Crystal record: La4Pd4CuAg (Pmmm)

This crystal was built from La2Ni2Ag (Cmmm) by replacing Ni by Pd, then making a 1 + 1 superlattice of Ag and Cu (100) planes (on the ordered crystal's own axes).

VASP relaxed the cell in r2SCAN, with PBE PAW potentials (Cu, Pd, Ag, La), a 500 eV cutoff, Gaussian smearing of 0.1 eV. A copy was also relaxed with PBEsol (VASP) and the machine-learned potential PET-OMat-S.

Computing times, on virtual CPUs of a shared Intel Xeon server
Method | k-points | One run
r2SCAN (VASP) | 9×8×3 | not given
r2SCAN (GPAW) | 9×8×3 | 65 min on 8 CPUs
PBEsol (VASP) | 9×8×3 | not given
PET-OMat-S | n/a | under 1 s on 1 CPU
One run is the wall time to compute the 10-atom cell from scratch, at fixed geometry with those k-points, plus any analysis of its bands, orbitals and charges, which differs between methods.

The density of states is a broadened average over interpolated bands, and can be 20% or more from the value at the Fermi level itself. The k-mesh alone can make changes of about 3% in the density of states, so its trend here is hardly resolved.

data_La4Pd4CuAg
_symmetry_space_group_name_H-M 'Pmmm'
_symmetry_Int_Tables_number 47
_cell_length_a 3.917
_cell_length_b 4.154
_cell_length_c 14.697
_cell_angle_alpha 90
_cell_angle_beta 90
_cell_angle_gamma 90
loop_
_atom_site_label
_atom_site_fract_x
_atom_site_fract_y
_atom_site_fract_z
Pd1 0.5 0 0.3213
Pd2 0.5 0.5 0.1933
Cu1 0.5 0 0.5
Ag1 0.5 0.5 0
La1 0 0 0.1332
La2 0 0.5 0.3763

Property | Method and value
Formation energy (eV/atom) | r2SCAN gives −0.659, PBEsol gives −0.585, PET-OMat-S gives −0.639
Volume per atom (Å³) | r2SCAN gives 23.91, PBEsol gives 22.95, PET-OMat-S gives 24.29
Density of states within 0.4 eV of E_F (states/eV per atom) | r2SCAN gives 0.69, PBEsol gives 0.72

It has no band gap in r2SCAN.

At 0 K, PET-OMat-S finds a vibration that is very soft or unstable.